Relaxed structures: CHN5O3

In CHN5O3, every O atom was replaced by S, Se or Te. Each began in the structure of CHN5O3, and the atoms and the lattice relaxed within its symmetry.

CHN5O3 (Cc), relaxed in rVV10 (our DFT code) (doubtful):
{"group": "Cc", "cell": {"a": 7.967, "b": 8.97, "c": 6.2, "beta": 99.31}, "sites": [["C", "4a", 0.0986, 0.1403, 0.1028], ["H", "4a", 0.1229, 0.3813, 0.3861], ["N", "4a", 0.0319, 0.2463, 0.2175], ["N", "4a", 0.2781, 0.1296, 0.0876], ["N", "4a", 0.3437, 0.3985, 0.5558], ["N", "4a", 0.3657, 0.2795, 0.6884], ["N", "4a", 0.484, 0.4536, 0.4977], ["O", "4a", 0.1903, 0.4596, 0.4872], ["O", "4a", 0.3223, 0.0251, 0.9791], ["O", "4a", 0.3729, 0.2268, 0.1821]]}

CHN5O3 (Cc), relaxed in vdW-DF2 (VASP):
{"group": "Cc", "cell": {"a": 8.032, "b": 9.09, "c": 6.333, "beta": 99.08}, "sites": [["C", "4a", 0.098, 0.141, 0.1003], ["H", "4a", 0.1243, 0.3874, 0.3923], ["N", "4a", 0.0316, 0.2455, 0.2142], ["N", "4a", 0.2768, 0.1299, 0.086], ["N", "4a", 0.3448, 0.3983, 0.556], ["N", "4a", 0.3665, 0.2805, 0.687], ["N", "4a", 0.4843, 0.4521, 0.4978], ["O", "4a", 0.1909, 0.4616, 0.4918], ["O", "4a", 0.3212, 0.0266, 0.9777], ["O", "4a", 0.372, 0.2255, 0.1812]]}

CHN5O3 (Cc), relaxed in r2SCAN+D3(BJ) (our DFT code):
{"group": "Cc", "cell": {"a": 7.932, "b": 9.094, "c": 6.127, "beta": 99.5}, "sites": [["C", "4a", 0.0982, 0.1403, 0.1032], ["H", "4a", 0.1249, 0.3766, 0.3855], ["N", "4a", 0.0322, 0.2439, 0.2184], ["N", "4a", 0.2771, 0.1293, 0.089], ["N", "4a", 0.3444, 0.3962, 0.5545], ["N", "4a", 0.3668, 0.2809, 0.6877], ["N", "4a", 0.4833, 0.4508, 0.4966], ["O", "4a", 0.1922, 0.4542, 0.4843], ["O", "4a", 0.3206, 0.0279, 0.9808], ["O", "4a", 0.3708, 0.2236, 0.1845]]}

CHN5Te3 (Cc), relaxed in r2SCAN+D3(BJ) (our DFT code):
{"group": "Cc", "cell": {"a": 9.298, "b": 11.525, "c": 6.384, "beta": 90.24}, "sites": [["C", "4a", 0.1144, 0.1339, 0.0496], ["H", "4a", 0.0154, 0.2751, 0.5623], ["N", "4a", 0.0249, 0.0537, 0.9692], ["N", "4a", 0.0484, 0.2017, 0.191], ["N", "4a", 0.2571, 0.1426, 0.9955], ["N", "4a", 0.4013, 0.4255, 0.5682], ["N", "4a", 0.4136, 0.3369, 0.6967], ["Te", "4a", 0.1362, 0.4999, 0.4982], ["Te", "4a", 0.3409, 0.0342, 0.4822], ["Te", "4a", 0.3584, 0.264, 0.1715]]}
